Relaxed structures: Cu11SbAs4Se16

A second Sb atom was put on Cu sites at different distances from the first, in Sb-doped Cu3AsSe4. All runs used one cell of 32 atoms, in which the atoms and the lattice relaxed.

Cu11SbAs4Se16 (P1), relaxed in r2SCAN:
32
Lattice="5.675 -5.4481 -0.307 -5.5977 -5.3695 0.1104 0.3801 5.2094 -11.4983" pbc="T T T"
Se -0.574 1.191 -10.441
Se -1.153 -4.323 -10.297
Se 1.577 -1.73 -10.016
Se -4.064 -1.233 -9.609
Cu 2.876 -0.106 -8.92
Cu -0.106 -2.81 -8.747
Sb -2.698 0.599 -8.517
Cu 0.071 2.657 -8.505
Se 4.155 -1.562 -7.517
Se -1.383 -1.421 -7.262
Se 1.599 1.267 -7.323
Se 1.124 -3.971 -6.961
Cu 2.944 -2.756 -5.831
As 0.244 -0.074 -5.773
As -0.018 -5.68 -5.716
Cu -2.695 -2.758 -5.723
Se 4.495 -4.12 -4.616
Se 1.743 -6.926 -4.451
Se -1.295 -4.108 -4.297
Se 1.671 -1.441 -4.294
Cu 3.241 -5.563 -3.206
Cu 0.389 -8.307 -3.071
Cu 0.309 -2.908 -3.007
Cu -2.531 -5.465 -2.779
Se 1.726 -4.375 -1.779
Se -1.09 -7.016 -1.691
Se -0.957 -1.437 -1.603
Se -3.925 -4.176 -1.322
As 2.801 -2.692 -0.368
Cu 0.294 -5.645 -0.283
Cu 0.125 -10.747 -0.204
As -2.527 -2.575 -0.065

Cu11SbAs4Se16 (P1), relaxed in PBEsol:
32
Lattice="5.6217 -5.351 -0.3038 -5.5613 -5.291 0.1128 0.3875 5.1299 -11.4138" pbc="T T T"
Cu 0.496 -5.45 -11.589
Se -0.561 1.165 -10.357
Se -1.148 -4.274 -10.202
Se 1.571 -1.775 -9.918
Se -3.996 -1.233 -9.539
Cu 2.835 -0.092 -8.87
Cu -0.154 -2.772 -8.652
Sb -2.699 0.726 -8.483
Cu 0.069 2.607 -8.483
Se 4.097 -1.566 -7.503
Se 1.61 1.265 -7.298
Se -1.413 -1.356 -7.234
Se 1.07 -3.871 -6.885
Cu 2.912 -2.722 -5.809
As -0.044 -5.631 -5.657
Cu -2.663 -2.699 -5.703
As 0.25 -0.097 -5.749
Se 4.455 -4.033 -4.587
Se 1.752 -6.829 -4.396
Se -1.31 -4.022 -4.253
Se 1.701 -1.433 -4.24
Cu 3.231 -5.463 -3.179
Cu 0.372 -8.172 -3.048
Cu 0.325 -2.885 -2.996
Cu -2.526 -5.356 -2.729
Se 1.706 -4.336 -1.753
Se -1.08 -6.891 -1.669
Se -0.897 -1.403 -1.612
Se -3.921 -4.11 -1.285
Cu 0.308 -5.577 -0.255
As 2.754 -2.618 -0.343
As -2.511 -2.478 -0.06

Cu5SbAs2Se8 (P1), close pair, relaxed in r2SCAN:
32
Lattice="5.4514 -5.4061 -0.4242 -5.4677 -5.4344 0.3423 0.7469 5.3575 -12.1603" pbc="T T T"
Se -0.105 1.437 -11.168
Se -0.675 -4.222 -10.799
Se 1.89 -1.649 -10.356
Se -2.783 -0.804 -10.404
Cu 3.181 0.198 -9.632
Sb 0.648 3.424 -9.488
Cu 0.091 -2.528 -9.097
Sb -2 0.895 -8.587
Se 1.907 1.648 -8.179
Se 3.941 -1.235 -7.56
Se 1.247 -4.015 -7.545
Se -1.097 -1.309 -7.233
Cu 2.75 -2.782 -6.13
Cu -2.614 -2.757 -5.868
As 0.024 -5.572 -5.846
As 0.418 0.064 -5.793
Se 4.165 -4.264 -4.833
Se 1.484 -7.119 -4.616
Se -1.362 -4.195 -4.382
Se 1.477 -1.623 -4.431
Cu 3.002 -5.759 -3.399
Cu 0.131 -8.41 -3.102
Cu 0.194 -3.058 -3.003
Cu -2.508 -5.659 -2.847
Se 1.569 -4.63 -1.844
Se -0.823 -1.407 -1.613
Se -1.174 -7.139 -1.524
Se -3.702 -4.16 -1.389
As 2.619 -2.898 -0.499
Cu 0.331 -5.865 -0.135
As -2.463 -2.467 -0.133
Cu -5.197 -5.242 0.235

Cu5SbAs2Se8 (P1), close pair, relaxed in PBEsol:
32
Lattice="5.3175 -5.3497 -0.2847 -5.315 -5.368 0.3415 0.5831 5.4494 -11.9152" pbc="T T T"
Cu 0.953 -0.25 -11.742
Cu -4.451 0.272 -11.574
Se -0.189 1.784 -10.813
Se -0.934 -4.089 -10.45
Se -2.633 -0.528 -10.176
Se 1.648 -1.734 -9.961
Cu 2.498 0.424 -9.511
Sb 0.536 4.007 -9.233
Cu -0.105 -2.69 -8.696
Sb -1.618 1.154 -8.345
Se 1.453 1.905 -7.909
Se 3.314 -1.142 -7.695
Se 1.041 -4.304 -7.284
Se -1.079 -1.292 -7.058
Cu 2.642 -2.887 -6.112
As -0.228 -5.685 -5.693
Cu -2.605 -2.628 -5.716
As 0.62 -0.069 -5.746
Se 4.206 -4.133 -4.774
Se 1.502 -6.83 -4.343
Se -1.381 -4.088 -4.282
Se 1.567 -1.744 -4.281
Cu 3.123 -5.519 -3.224
Cu 0.151 -8.167 -2.938
Cu 0.22 -3.094 -2.888
Cu -2.407 -5.561 -2.715
Se 1.541 -4.613 -1.688
Se -0.728 -1.377 -1.567
Se -1.096 -6.951 -1.305
Se -3.673 -4.071 -1.328
As 2.841 -7.679 -0.389
As 2.465 -2.774 -0.372

Cu5SbAs2Se8 (P1), middle pair, relaxed in r2SCAN:
32
Lattice="5.3453 -5.7122 -0.1096 -5.3477 -5.7289 0.378 0.4691 6.0182 -11.8937" pbc="T T T"
Se -0.516 1.97 -10.521
Se 1.939 -1.036 -10.4
Se -0.855 -3.966 -10.328
Se -3.596 -0.654 -9.711
Cu 0.411 -2.277 -9.133
Cu 3.382 0.303 -9.031
Cu 0.484 3.478 -8.774
Sb -2.475 1.322 -8.542
Se 2.02 1.873 -7.85
Se -0.733 -0.513 -7.625
Se 4.135 -1.397 -7.349
Se 0.628 -3.484 -7.092
Cu 2.587 -2.711 -5.869
Sb -1.709 -2.722 -5.839
As 0.379 0.498 -5.592
As 0.375 -5.998 -5.489
Se 3.728 -4.435 -4.491
Se 1.177 -1.495 -4.272
Se 1.27 -7.68 -4.017
Se -1.246 -4.787 -4.044
Cu 2.712 -6.066 -2.988
Cu 0.022 -3.113 -2.855
Cu -0.203 -8.959 -2.609
Cu -2.678 -6.05 -2.508
Se 1.426 -4.59 -1.61
Se -1.103 -1.51 -1.451
Se -1.302 -7.419 -1.166
Se -3.951 -4.496 -1.246
As 2.465 -2.953 -0.128
Cu 0.086 -5.788 -0.003
As -2.591 -2.807 0.018
Cu -5.261 -5.691 0.336

Cu5SbAs2Se8 (P1), middle pair, relaxed in PBEsol:
32
Lattice="5.2414 -5.6451 -0.0569 -5.2562 -5.677 0.3916 0.4307 6.0278 -11.7806" pbc="T T T"
Cu -4.733 0.38 -11.37
Se -0.474 2.057 -10.421
Se 1.884 -0.931 -10.225
Se -0.889 -3.851 -10.121
Se -3.464 -0.588 -9.611
Cu 0.391 -2.181 -8.964
Cu 3.271 0.456 -8.847
Cu 0.454 3.582 -8.72
Sb 2.831 -4.158 -8.485
Se 1.867 1.974 -7.684
Se -0.734 -0.492 -7.542
Se 3.996 -1.27 -7.274
Se 0.511 -3.498 -6.983
Cu 2.552 -2.748 -5.895
Sb -1.751 -2.541 -5.616
As 0.501 0.479 -5.593
As 0.345 -5.843 -5.386
Se 3.686 -4.382 -4.481
Se 1.189 -1.596 -4.245
Se 1.197 -7.617 -3.911
Se -1.324 -4.715 -3.933
Cu 2.688 -5.998 -2.997
Cu 0.003 -3.1 -2.796
Cu -0.265 -8.888 -2.506
Cu -2.676 -6.042 -2.44
Se 1.39 -4.588 -1.591
Se -1.051 -1.444 -1.459
Se -3.938 -4.49 -1.224
Se -1.302 -7.344 -1.07
As 2.346 -2.917 -0.063
Cu 0.093 -5.738 0.039
As -2.543 -2.767 -0.007

Cu5SbAs2Se8 (P1), far pair, relaxed in r2SCAN:
32
Lattice="5.9115 -5.1022 -0.2851 -5.9045 -5.114 0.2721 0.5688 5.1265 -11.8777" pbc="T T T"
As 3.482 -2.288 -12.01
Se -0.862 1.265 -10.594
Se -1.209 -3.999 -10.468
Se 1.666 -1.551 -10.246
Se -4.333 -1.258 -9.918
Cu 3.085 0.061 -9.218
Cu -0.018 -2.64 -8.902
Cu 0.122 2.565 -8.761
Sb -2.903 0.542 -8.734
Se 4.378 -1.352 -7.792
Se 1.84 1.366 -7.578
Se -1.449 -1.303 -7.524
Se 1.2 -3.73 -7.049
Cu 3.237 -2.608 -6.087
As 0.645 -0.228 -6.13
As -0.078 -5.335 -5.765
Cu -2.672 -2.444 -5.809
Se 5.275 -3.73 -5.127
Se 2.013 -6.413 -4.377
Se 2.095 -1.359 -4.377
Se -1.278 -3.748 -4.313
Sb 3.463 -4.563 -3.163
Cu 0.436 -2.546 -3.127
Cu 0.587 -7.758 -3
Cu -2.517 -5.062 -2.676
Se -1.099 -6.675 -1.653
Se -1.018 -1.262 -1.698
Se 1.422 -3.852 -1.297
Se -4.134 -4.017 -1.152
Cu -0.001 -10.137 -0.015
Cu -0.002 -5.356 -0.01
As -2.918 -7.419 0.111

Cu5SbAs2Se8 (P1), far pair, relaxed in PBEsol:
32
Lattice="5.8801 -4.8096 -0.2284 -5.8721 -4.8195 0.2156 0.4448 4.8322 -12.0141" pbc="T T T"
As -2.526 -2.011 -11.848
Se -0.964 1.179 -10.804
Se -1.354 -3.759 -10.588
Se 1.515 -1.496 -10.314
Se -4.393 -1.176 -10.11
Cu 2.989 0.037 -9.266
Cu -0.219 -2.468 -8.969
Sb -3.006 0.752 -8.925
Cu 0.086 2.304 -8.921
Se 4.239 -1.441 -7.927
Se -1.558 -1.077 -7.615
Se 1.76 1.249 -7.607
Se 1.062 -3.455 -7.122
As 0.54 -0.391 -6.185
Cu 3.158 -2.553 -6.127
Cu -2.718 -2.277 -5.904
As -0.098 -5.207 -5.848
Se 5.256 -3.453 -5.135
Se 2.001 -5.893 -4.419
Se -1.322 -3.573 -4.422
Se 2.076 -1.449 -4.323
Cu 0.664 -7.29 -3.069
Sb 3.445 -4.065 -3.105
Cu 0.35 -2.52 -3.105
Cu -2.548 -4.792 -2.765
Se -1.071 -6.325 -1.72
Se -1.045 -1.186 -1.696
Se -4.079 -3.775 -1.226
Se 1.402 -3.648 -1.225
As 2.97 -6.838 -0.19
Cu 0.002 -9.517 -0.015
Cu -0.002 -5.152 -0.008
